Relaxed structures: GaAl2B2Sb5

Hydrostatic pressure was applied to GaAl2B2Sb5. The atoms and the lattice relaxed at each pressure.

GaAl2B2Sb5 (R3m), relaxed in r2SCAN (VASP):
{"group": "R3m", "cell": {"a": 4.107, "c": 101.85}, "sites": [["Al", "3a", 0, 0, 0.2001], ["Al", "3a", 0, 0, 0.4024], ["Al", "3a", 0, 0, 0.4972], ["Al", "3a", 0, 0, 0.9971], ["B", "3a", 0, 0, 0.1019], ["B", "3a", 0, 0, 0.2974], ["B", "3a", 0, 0, 0.6018], ["B", "3a", 0, 0, 0.7975], ["Ga", "3a", 0, 0, 0.6997], ["Ga", "3a", 0, 0, 0.9027], ["Sb", "3a", 0, 0, 0.0793], ["Sb", "3a", 0, 0, 0.1741], ["Sb", "3a", 0, 0, 0.2751], ["Sb", "3a", 0, 0, 0.3763], ["Sb", "3a", 0, 0, 0.4709], ["Sb", "3a", 0, 0, 0.5793], ["Sb", "3a", 0, 0, 0.6739], ["Sb", "3a", 0, 0, 0.7752], ["Sb", "3a", 0, 0, 0.877], ["Sb", "3a", 0, 0, 0.9708]]}

GaAl2B2Sb5 (R3m), relaxed in PBEsol (VASP):
{"group": "R3m", "cell": {"a": 4.081, "c": 101.712}, "sites": [["Al", "3a", 0, 0, 0.0031], ["Al", "3a", 0, 0, 0.503], ["Al", "3a", 0, 0, 0.5976], ["Al", "3a", 0, 0, 0.7999], ["B", "3a", 0, 0, 0.2025], ["B", "3a", 0, 0, 0.3981], ["B", "3a", 0, 0, 0.7026], ["B", "3a", 0, 0, 0.898], ["Ga", "3a", 0, 0, 0.0971], ["Ga", "3a", 0, 0, 0.3003], ["Sb", "3a", 0, 0, 0.0294], ["Sb", "3a", 0, 0, 0.1228], ["Sb", "3a", 0, 0, 0.2248], ["Sb", "3a", 0, 0, 0.326], ["Sb", "3a", 0, 0, 0.4205], ["Sb", "3a", 0, 0, 0.5293], ["Sb", "3a", 0, 0, 0.6236], ["Sb", "3a", 0, 0, 0.7249], ["Sb", "3a", 0, 0, 0.8259], ["Sb", "3a", 0, 0, 0.9205]]}

GaAl2B2Sb5 (R3m), relaxed in r2SCAN-L (VASP):
{"group": "R3m", "cell": {"a": 4.104, "c": 101.713}, "sites": [["Al", "3a", 0, 0, 0.2], ["Al", "3a", 0, 0, 0.4026], ["Al", "3a", 0, 0, 0.4971], ["Al", "3a", 0, 0, 0.9971], ["B", "3a", 0, 0, 0.102], ["B", "3a", 0, 0, 0.2974], ["B", "3a", 0, 0, 0.6018], ["B", "3a", 0, 0, 0.7975], ["Ga", "3a", 0, 0, 0.6999], ["Ga", "3a", 0, 0, 0.9026], ["Sb", "3a", 0, 0, 0.0794], ["Sb", "3a", 0, 0, 0.174], ["Sb", "3a", 0, 0, 0.275], ["Sb", "3a", 0, 0, 0.3765], ["Sb", "3a", 0, 0, 0.4709], ["Sb", "3a", 0, 0, 0.5793], ["Sb", "3a", 0, 0, 0.6739], ["Sb", "3a", 0, 0, 0.7752], ["Sb", "3a", 0, 0, 0.8768], ["Sb", "3a", 0, 0, 0.9709]]}

GaAl2B2Sb5 (R3m), at 2 GPa, relaxed in r2SCAN (VASP):
{"group": "R3m", "cell": {"a": 4.063, "c": 101.093}, "sites": [["Al", "3a", 0, 0, 0.003], ["Al", "3a", 0, 0, 0.5029], ["Al", "3a", 0, 0, 0.5976], ["Al", "3a", 0, 0, 0.7999], ["B", "3a", 0, 0, 0.2024], ["B", "3a", 0, 0, 0.3982], ["B", "3a", 0, 0, 0.7025], ["B", "3a", 0, 0, 0.898], ["Ga", "3a", 0, 0, 0.0973], ["Ga", "3a", 0, 0, 0.3003], ["Sb", "3a", 0, 0, 0.0292], ["Sb", "3a", 0, 0, 0.1229], ["Sb", "3a", 0, 0, 0.2248], ["Sb", "3a", 0, 0, 0.326], ["Sb", "3a", 0, 0, 0.4207], ["Sb", "3a", 0, 0, 0.5291], ["Sb", "3a", 0, 0, 0.6237], ["Sb", "3a", 0, 0, 0.7249], ["Sb", "3a", 0, 0, 0.8259], ["Sb", "3a", 0, 0, 0.9207]]}

GaAl2B2Sb5 (R3m), at 2 GPa, relaxed in PBEsol (VASP):
{"group": "R3m", "cell": {"a": 4.037, "c": 100.923}, "sites": [["Al", "3a", 0, 0, 0.2001], ["Al", "3a", 0, 0, 0.4024], ["Al", "3a", 0, 0, 0.4969], ["Al", "3a", 0, 0, 0.9968], ["B", "3a", 0, 0, 0.1021], ["B", "3a", 0, 0, 0.2974], ["B", "3a", 0, 0, 0.602], ["B", "3a", 0, 0, 0.7975], ["Ga", "3a", 0, 0, 0.6996], ["Ga", "3a", 0, 0, 0.9028], ["Sb", "3a", 0, 0, 0.0796], ["Sb", "3a", 0, 0, 0.1741], ["Sb", "3a", 0, 0, 0.2751], ["Sb", "3a", 0, 0, 0.3764], ["Sb", "3a", 0, 0, 0.4707], ["Sb", "3a", 0, 0, 0.5795], ["Sb", "3a", 0, 0, 0.674], ["Sb", "3a", 0, 0, 0.7752], ["Sb", "3a", 0, 0, 0.8772], ["Sb", "3a", 0, 0, 0.9706]]}

GaAl2B2Sb5 (R3m), at 2 GPa, relaxed in r2SCAN-L (VASP):
{"group": "R3m", "cell": {"a": 4.061, "c": 100.913}, "sites": [["Al", "3a", 0, 0, 0.0029], ["Al", "3a", 0, 0, 0.5029], ["Al", "3a", 0, 0, 0.5975], ["Al", "3a", 0, 0, 0.8], ["B", "3a", 0, 0, 0.2024], ["B", "3a", 0, 0, 0.3981], ["B", "3a", 0, 0, 0.7025], ["B", "3a", 0, 0, 0.898], ["Ga", "3a", 0, 0, 0.0974], ["Ga", "3a", 0, 0, 0.3003], ["Sb", "3a", 0, 0, 0.0292], ["Sb", "3a", 0, 0, 0.1231], ["Sb", "3a", 0, 0, 0.2248], ["Sb", "3a", 0, 0, 0.3261], ["Sb", "3a", 0, 0, 0.4207], ["Sb", "3a", 0, 0, 0.5291], ["Sb", "3a", 0, 0, 0.6235], ["Sb", "3a", 0, 0, 0.7249], ["Sb", "3a", 0, 0, 0.8259], ["Sb", "3a", 0, 0, 0.9206]]}

GaAl2B2Sb5 (R3m), at 4 GPa, relaxed in r2SCAN (VASP):
{"group": "R3m", "cell": {"a": 4.025, "c": 100.393}, "sites": [["Al", "3a", 0, 0, 0.2001], ["Al", "3a", 0, 0, 0.4023], ["Al", "3a", 0, 0, 0.497], ["Al", "3a", 0, 0, 0.9969], ["B", "3a", 0, 0, 0.102], ["B", "3a", 0, 0, 0.2975], ["B", "3a", 0, 0, 0.6019], ["B", "3a", 0, 0, 0.7976], ["Ga", "3a", 0, 0, 0.6996], ["Ga", "3a", 0, 0, 0.9027], ["Sb", "3a", 0, 0, 0.0794], ["Sb", "3a", 0, 0, 0.1742], ["Sb", "3a", 0, 0, 0.2751], ["Sb", "3a", 0, 0, 0.3764], ["Sb", "3a", 0, 0, 0.4709], ["Sb", "3a", 0, 0, 0.5794], ["Sb", "3a", 0, 0, 0.674], ["Sb", "3a", 0, 0, 0.7752], ["Sb", "3a", 0, 0, 0.8771], ["Sb", "3a", 0, 0, 0.9708]]}

GaAl2B2Sb5 (R3m), at 4 GPa, relaxed in PBEsol (VASP):
{"group": "R3m", "cell": {"a": 3.998, "c": 100.275}, "sites": [["Al", "3a", 0, 0, 0.0033], ["Al", "3a", 0, 0, 0.5032], ["Al", "3a", 0, 0, 0.5977], ["Al", "3a", 0, 0, 0.8], ["B", "3a", 0, 0, 0.2024], ["B", "3a", 0, 0, 0.3979], ["B", "3a", 0, 0, 0.7025], ["B", "3a", 0, 0, 0.8978], ["Ga", "3a", 0, 0, 0.0972], ["Ga", "3a", 0, 0, 0.3005], ["Sb", "3a", 0, 0, 0.0294], ["Sb", "3a", 0, 0, 0.1227], ["Sb", "3a", 0, 0, 0.2248], ["Sb", "3a", 0, 0, 0.326], ["Sb", "3a", 0, 0, 0.4204], ["Sb", "3a", 0, 0, 0.5293], ["Sb", "3a", 0, 0, 0.6236], ["Sb", "3a", 0, 0, 0.7249], ["Sb", "3a", 0, 0, 0.8258], ["Sb", "3a", 0, 0, 0.9204]]}

GaAl2B2Sb5 (R3m), at 4 GPa, relaxed in r2SCAN-L (VASP):
{"group": "R3m", "cell": {"a": 4.021, "c": 100.223}, "sites": [["Al", "3a", 0, 0, 0.2], ["Al", "3a", 0, 0, 0.4024], ["Al", "3a", 0, 0, 0.497], ["Al", "3a", 0, 0, 0.9969], ["B", "3a", 0, 0, 0.1021], ["B", "3a", 0, 0, 0.2975], ["B", "3a", 0, 0, 0.6019], ["B", "3a", 0, 0, 0.7976], ["Ga", "3a", 0, 0, 0.6996], ["Ga", "3a", 0, 0, 0.9026], ["Sb", "3a", 0, 0, 0.0794], ["Sb", "3a", 0, 0, 0.1741], ["Sb", "3a", 0, 0, 0.2751], ["Sb", "3a", 0, 0, 0.3765], ["Sb", "3a", 0, 0, 0.4709], ["Sb", "3a", 0, 0, 0.5794], ["Sb", "3a", 0, 0, 0.6739], ["Sb", "3a", 0, 0, 0.7752], ["Sb", "3a", 0, 0, 0.877], ["Sb", "3a", 0, 0, 0.9708]]}

GaAl2B2Sb5 (R3m), at 6 GPa, relaxed in r2SCAN (VASP):
{"group": "R3m", "cell": {"a": 3.99, "c": 99.792}, "sites": [["Al", "3a", 0, 0, 0.2], ["Al", "3a", 0, 0, 0.4023], ["Al", "3a", 0, 0, 0.497], ["Al", "3a", 0, 0, 0.9969], ["B", "3a", 0, 0, 0.1021], ["B", "3a", 0, 0, 0.2975], ["B", "3a", 0, 0, 0.602], ["B", "3a", 0, 0, 0.7976], ["Ga", "3a", 0, 0, 0.6996], ["Ga", "3a", 0, 0, 0.9027], ["Sb", "3a", 0, 0, 0.0794], ["Sb", "3a", 0, 0, 0.1742], ["Sb", "3a", 0, 0, 0.2751], ["Sb", "3a", 0, 0, 0.3764], ["Sb", "3a", 0, 0, 0.4709], ["Sb", "3a", 0, 0, 0.5794], ["Sb", "3a", 0, 0, 0.674], ["Sb", "3a", 0, 0, 0.7752], ["Sb", "3a", 0, 0, 0.8772], ["Sb", "3a", 0, 0, 0.9708]]}

GaAl2B2Sb5 (R3m), at 6 GPa, relaxed in PBEsol (VASP):
{"group": "R3m", "cell": {"a": 3.958, "c": 99.787}, "sites": [["Al", "3a", 0, 0, 0.0035], ["Al", "3a", 0, 0, 0.5033], ["Al", "3a", 0, 0, 0.5978], ["Al", "3a", 0, 0, 0.8001], ["B", "3a", 0, 0, 0.2024], ["B", "3a", 0, 0, 0.3978], ["B", "3a", 0, 0, 0.7025], ["B", "3a", 0, 0, 0.8977], ["Ga", "3a", 0, 0, 0.0972], ["Ga", "3a", 0, 0, 0.3006], ["Sb", "3a", 0, 0, 0.0295], ["Sb", "3a", 0, 0, 0.1226], ["Sb", "3a", 0, 0, 0.2248], ["Sb", "3a", 0, 0, 0.326], ["Sb", "3a", 0, 0, 0.4203], ["Sb", "3a", 0, 0, 0.5294], ["Sb", "3a", 0, 0, 0.6235], ["Sb", "3a", 0, 0, 0.7249], ["Sb", "3a", 0, 0, 0.8258], ["Sb", "3a", 0, 0, 0.9203]]}

GaAl2B2Sb5 (R3m), at 6 GPa, relaxed in r2SCAN-L (VASP):
{"group": "R3m", "cell": {"a": 3.985, "c": 99.622}, "sites": [["Al", "3a", 0, 0, 0.1999], ["Al", "3a", 0, 0, 0.4024], ["Al", "3a", 0, 0, 0.497], ["Al", "3a", 0, 0, 0.9968], ["B", "3a", 0, 0, 0.1022], ["B", "3a", 0, 0, 0.2975], ["B", "3a", 0, 0, 0.602], ["B", "3a", 0, 0, 0.7977], ["Ga", "3a", 0, 0, 0.6996], ["Ga", "3a", 0, 0, 0.9026], ["Sb", "3a", 0, 0, 0.0795], ["Sb", "3a", 0, 0, 0.1741], ["Sb", "3a", 0, 0, 0.2751], ["Sb", "3a", 0, 0, 0.3765], ["Sb", "3a", 0, 0, 0.4709], ["Sb", "3a", 0, 0, 0.5794], ["Sb", "3a", 0, 0, 0.6739], ["Sb", "3a", 0, 0, 0.7752], ["Sb", "3a", 0, 0, 0.8771], ["Sb", "3a", 0, 0, 0.9707]]}
